Relaxed structures: CuO

Biaxial strain was applied to CuO in the (0001) plane. Positive strain is tensile. The atoms and the rest of the lattice relaxed, so that the only stress is the imposed one.

CuO (P63/mmc), +1% biaxial strain in the (0001) plane, relaxed in PBE+D3(BJ) (VASP):
{"group": "P6_3/mmc", "cell": {"a": 3.237, "c": 16.754}, "sites": [["Cu", "2d", "1/3", "2/3", 0.75], ["Cu", "4f", "1/3", "2/3", 0.0935], ["O", "2c", "1/3", "2/3", 0.25], ["O", "4e", 0, 0, 0.0894]]}

CuO (P63/mmc), +2% biaxial strain in the (0001) plane, relaxed in PBE+D3(BJ) (VASP):
{"group": "P6_3/mmc", "cell": {"a": 3.269, "c": 16.474}, "sites": [["Cu", "2d", "1/3", "2/3", 0.75], ["Cu", "4f", "1/3", "2/3", 0.0951], ["O", "2c", "1/3", "2/3", 0.25], ["O", "4e", 0, 0, 0.0902]]}

CuO (P63/mmc), +3% biaxial strain in the (0001) plane, relaxed in PBE+D3(BJ) (VASP) (doubtful):
{"group": "P6_3/mmc", "cell": {"a": 3.301, "c": 16.172}, "sites": [["Cu", "2d", "1/3", "2/3", 0.75], ["Cu", "4f", "1/3", "2/3", 0.0975], ["O", "2c", "1/3", "2/3", 0.25], ["O", "4e", 0, 0, 0.0916]]}

CuO (P63/mmc), +3% biaxial strain in the (0001) plane, other dimensions held, relaxed in PBE+D3(BJ) (VASP):
{"group": "P6_3/mmc", "cell": {"a": 3.301, "c": 16.998}, "sites": [["Cu", "2d", "1/3", "2/3", 0.75], ["Cu", "4f", "1/3", "2/3", 0.0977], ["O", "2c", "1/3", "2/3", 0.25], ["O", "4e", 0, 0, 0.0927]]}
